Sr2SnO2Se2 (C2/m)

Sr2SnO2Se2 was modelled from Sr2SnO2S2 (C2/m) by replacing S by Se.

We optimised the atoms and lattice with plane-wave r2SCAN in our DFT code, keeping the symmetry. We then ran the hybrid HSE06 (our DFT code) on the result. For comparison we relaxed it with PBEsol (our DFT code) and the machine-learned potential SevenNet-l3i5.

Computing times, on virtual CPUs of a shared Intel Xeon server
Method | k-points | One run
r2SCAN (our DFT code) | 7×7×7 | 3.2 min on 1 CPU
PBEsol (our DFT code) | 7×7×7 | 1.7 min on 1 CPU
r2SCAN+D3(BJ)-ATM (our DFT code) | 7×7×7 | 73 s on 1 CPU
mTASK (VASP) | 7×7×7 | not given
HSE06 (our DFT code) | 4×4×4 | 1.9 min on 1 CPU
DD-PBE0 (our DFT code) | 4×4×4 | 2.1 min on 1 CPU
SevenNet-l3i5 | n/a | under 1 s on 1 CPU
One run is the wall time to compute the 7-atom cell from scratch, at fixed geometry with those k-points, plus any analysis of its bands, orbitals and charges, which differs between methods. One run of DD-PBE0 (our DFT code) leaves out the run for its permittivity.

Property | Method and value
Band gap (eV) | r2SCAN gives 2.30, HSE06 gives 2.73, PBEsol gives 1.70
Formation energy (eV/atom) | r2SCAN gives −2.099, PBEsol gives −1.925, SevenNet-l3i5 gives −1.849
Volume per atom (Å³) | r2SCAN gives 21.54, PBEsol gives 21.07, SevenNet-l3i5 gives 22.26
Mean static permittivity | r2SCAN gives 17.4, PBEsol gives 18.0
Bulk modulus (GPa) | PBEsol gives 56, SevenNet-l3i5 gives 43
Harmonic-mean electron mass (m_e) | PBEsol gives 0.242
Harmonic-mean hole mass (m_e) | r2SCAN gives 0.91, PBEsol gives 0.83

In r2SCAN the gap is indirect; the valence edge is mainly Se p. mTASK in the program VASP disagrees on the harmonic-mean electron mass, giving 1.837 m_e.

At 0 K, r2SCAN finds no imaginary vibration at the zone centre.

data_Sr2SnO2Se2
_symmetry_space_group_name_H-M 'C2/m'
_symmetry_Int_Tables_number 12
_cell_length_a 12.194
_cell_length_b 3.949
_cell_length_c 7.312
_cell_angle_alpha 90
_cell_angle_beta 121.06
_cell_angle_gamma 90
loop_
_atom_site_label
_atom_site_fract_x
_atom_site_fract_y
_atom_site_fract_z
O1 0.1818 0 0.0746
Se1 0.5543 0 0.3031
Sr1 0.1924 0 0.7427
Sn1 0 0 0

Sr has 3 O at 2.43 to 2.50 Å; Sn has 2 O at 1.99 and 4 Se at 2.78 Å.